Trigonal Sr4RuO6 from first principles

This crystal was derived from Sr4IrO6 (R-3c) by replacing Ir by Ru.

The geometry is from r2SCAN (VASP, 520 eV cutoff) under symmetry constraints. Single-point runs followed with the hybrid HSE06 (VASP). Values from PBEsol (Quantum ESPRESSO) and the machine-learned potential SevenNet-l3i5 follow a separate relaxation.

Computing times, on virtual CPUs of a shared Intel Xeon server
Method | k-points | One run
r2SCAN (VASP) | 4×4×4 | not given
PBEsol (Quantum ESPRESSO) | 4×4×4 | 2.9 min on 16 CPUs
MVS (VASP) | 4×4×4 | not given
HSE06 (VASP) | 3×3×3 | not given
SevenNet-l3i5 | n/a | 1.3 s on 1 CPU
PBEsol+DMFT (w2dynamics) | 6×6×6 | not given
One run is the wall time to compute the 22-atom cell from scratch, at fixed geometry with those k-points, plus any analysis of its bands, orbitals and charges, which differs between methods. DMFT's k-points and times are for primitive cells, which can have fewer atoms, and one run covers its bands and all the iterations of its loop.

The density of states is a broadened average over interpolated bands, and can be 20% or more from the value at the Fermi level itself. Bulk Sr4RuO6 was computed with parallel spins. At its relaxed geometry under PBEsol, one antiparallel start ends within 15 meV per magnetic atom, so the true order is left open. That test may not hold for r2SCAN, which finds much larger moments.

Property | r2SCAN | HSE06 | PBEsol | SevenNet-l3i5
Band gap (eV) | 0.19 | 1.57 | 0.00 | n/a
Formation energy (eV/atom) | −2.619 | n/a | −2.429 | −2.314
Spin moment per atom (μB) | 0.18 | 0.18 | 0.18 | n/a
Volume per atom (Å³) | 14.88 | n/a | 14.43 | 15.22
Bulk modulus (GPa) | n/a | n/a | n/a | 92
Density of states within 0.4 eV of E_F (states/eV per atom) | n/a | n/a | 0.31 | n/a

The r2SCAN gap is so narrow that the bands may be crossed or inverted. Dynamical mean-field theory (PBEsol+DMFT in w2dynamics; U = 4.8 eV and J = 0.62 eV on Ru d; a static U of 8 eV on O p) describes the paramagnet at 600 K. Such results depend on U and J. The paramagnet is an insulator, but the Monte Carlo doesn't settle the size of its gap. It has unscreened d moments of up to 1.7 μB.

At 0 K, SevenNet-l3i5 finds no imaginary vibration at the zone centre.

The crystal is trigonal, R-3c (No. 167, hexagonal axes), with a = 9.806 Å, c = 11.789 Å. Its sites are O 36f (0.1842, 0.0274, 0.0982); Sr 6a (0, 0, 1/4), 18e (0, 0.3639, 1/4); Ru 6b (0, 0, 0).